Relaxed structures: V5Ru3

In V5Ru3, a fraction x of the V atoms was replaced by Nb. Every composition used one cell of 8 atoms with 5 of these sites, and the atoms and the lattice relaxed.

V5Ru3 (Cmmm), relaxed in PBEsol (VASP):
{"group": "Cmmm", "cell": {"a": 5.922, "b": 8.385, "c": 4.186}, "sites": [["Ru", "2b", 0, 0.5, 0], ["Ru", "4j", 0, 0.2521, 0.5], ["V", "2a", 0, 0, 0], ["V", "4e", 0.25, 0.25, 0], ["V", "4h", 0.2432, 0, 0.5]]}

Nb2V3Ru3 (Cmmm), relaxed in PBEsol (VASP):
{"group": "Cmmm", "cell": {"a": 6.127, "b": 8.607, "c": 4.313}, "sites": [["Nb", "4e", 0.25, 0.25, 0], ["Ru", "2b", 0, 0.5, 0], ["Ru", "4j", 0, 0.2534, 0.5], ["V", "2a", 0, 0, 0], ["V", "4h", 0.2407, 0, 0.5]]}

Nb3V2Ru3 (Amm2), relaxed in PBEsol (VASP):
{"group": "Amm2", "cell": {"a": 4.364, "b": 8.751, "c": 6.196}, "sites": [["Nb", "2b", 0.5, 0, 0.7547], ["Nb", "4d", 0, 0.2456, 0.2508], ["Ru", "2a", 0, 0, 0.4993], ["Ru", "4e", 0.5, 0.2475, 0.5], ["V", "2a", 0, 0, 0.0056], ["V", "2b", 0.5, 0, 0.2389]]}

Nb4VRu3 (Cmmm), relaxed in PBEsol (VASP):
{"group": "Cmmm", "cell": {"a": 6.266, "b": 8.856, "c": 4.421}, "sites": [["Nb", "4e", 0.25, 0.25, 0], ["Nb", "4h", 0.2444, 0, 0.5], ["Ru", "2b", 0, 0.5, 0], ["Ru", "4j", 0, 0.2519, 0.5], ["V", "2a", 0, 0, 0]]}

Nb5Ru3 (Cmmm), relaxed in PBEsol (VASP):
{"group": "Cmmm", "cell": {"a": 6.33, "b": 8.941, "c": 4.476}, "sites": [["Nb", "2a", 0, 0, 0], ["Nb", "4e", 0.25, 0.25, 0], ["Nb", "4h", 0.25, 0.5, 0.5], ["Ru", "2b", 0, 0.5, 0], ["Ru", "4j", 0, 0.2534, 0.5]]}
